Relaxed structures: BaZrO3

In BaZrO3, one O atom in 18 (site 1 of 2) was replaced by N, F or As. All runs used one cell of 30 atoms, in which the atoms and the lattice relaxed.

BaZrO3 (I4/mcm), relaxed in LAK (VASP):
{"group": "I4/mcm", "cell": {"a": 5.997, "c": 8.481}, "sites": [["Ba", "4b", 0, 0.5, 0.25], ["O", "4a", 0, 0, 0.25], ["O", "8h", 0.2481, 0.2519, 0.5], ["Zr", "4c", 0, 0, 0]]}

N substituting for O (site 1 of 2) in BaZrO3 (I4/mcm), 1 in 18, spin-polarized, relaxed in PBE (VASP):
{"group": "Fmm2", "cell": {"a": 8.499, "b": 25.415, "c": 8.443}, "sites": [["Ba", "8c", 0, 0.084, 0.501], ["Ba", "8c", 0, 0.0843, 0.0002], ["Ba", "8c", 0, 0.25, 0.0006], ["N", "4a", 0, 0, 0.7652], ["O", "4a", 0, 0, 0.2284], ["O", "8b", 0.25, 0.25, 0.25], ["O", "8c", 0, 0.1661, 0.7363], ["O", "8c", 0, 0.1679, 0.2646], ["O", "8d", 0.2314, 0, 0.4997], ["O", "16e", 0.2357, 0.1669, 0.0003], ["O", "16e", 0.2449, 0.0837, 0.25], ["Zr", "8d", 0.2466, 0, 0.2495], ["Zr", "16e", 0.2495, 0.1668, 0.2504]]}

F substituting for O (site 1 of 2) in BaZrO3 (I4/mcm), 1 in 18, spin-polarized, relaxed in PBE (VASP):
{"group": "Fmm2", "cell": {"a": 8.518, "b": 25.342, "c": 8.461}, "sites": [["Ba", "8c", 0, 0.0873, 0.5012], ["Ba", "8c", 0, 0.0877, 0.9989], ["Ba", "8c", 0, 0.2499, 0.4999], ["F", "4a", 0, 0, 0.7579], ["O", "4a", 0, 0, 0.2427], ["O", "8b", 0.25, 0.25, 0.2501], ["O", "8c", 0, 0.1643, 0.2514], ["O", "8c", 0, 0.167, 0.7486], ["O", "8d", 0.2429, 0, 0.5], ["O", "16e", 0.2416, 0.0824, 0.7501], ["O", "16e", 0.2484, 0.166, 0], ["Zr", "8d", 0.2373, 0, 0.2495], ["Zr", "16e", 0.2493, 0.1669, 0.75]]}

As substituting for O (site 1 of 2) in BaZrO3 (I4/mcm), 1 in 18, spin-polarized, relaxed in PBE (VASP):
{"group": "Fmm2", "cell": {"a": 8.793, "b": 25.512, "c": 8.434}, "sites": [["As", "4a", 0, 0, 0.778], ["Ba", "8c", 0, 0.0888, 0.506], ["Ba", "8c", 0, 0.0944, 0.0105], ["Ba", "8c", 0, 0.2491, 0.5058], ["O", "4a", 0, 0, 0.1571], ["O", "8b", 0.25, 0.25, 0.2513], ["O", "8c", 0, 0.1647, 0.7484], ["O", "8c", 0, 0.1741, 0.2574], ["O", "8d", 0.2003, 0, 0.4924], ["O", "16e", 0.2132, 0.0854, 0.2486], ["O", "16e", 0.2462, 0.1681, 0.0028], ["Zr", "8d", 0.215, 0, 0.2491], ["Zr", "16e", 0.2464, 0.1676, 0.2545]]}

As substituting for O (site 1 of 2) in BaZrO3 (I4/mcm), 1 in 18, spin-polarized, relaxed in LAK (VASP) (doubtful):
{"group": "Fmm2", "cell": {"a": 8.855, "b": 25.594, "c": 8.479}, "sites": [["As", "4a", 0, 0, 0.779], ["Ba", "8c", 0, 0.0892, 0.5066], ["Ba", "8c", 0, 0.0947, 0.0107], ["Ba", "8c", 0, 0.2491, 0.5053], ["O", "4a", 0, 0, 0.1633], ["O", "8b", 0.25, 0.25, 0.251], ["O", "8c", 0, 0.1652, 0.7494], ["O", "8c", 0, 0.1737, 0.2567], ["O", "8d", 0.1949, 0, 0.488], ["O", "16e", 0.2152, 0.0856, 0.2471], ["O", "16e", 0.247, 0.1683, 0.0023], ["Zr", "8d", 0.2139, 0, 0.2532], ["Zr", "16e", 0.2465, 0.1677, 0.2546]]}
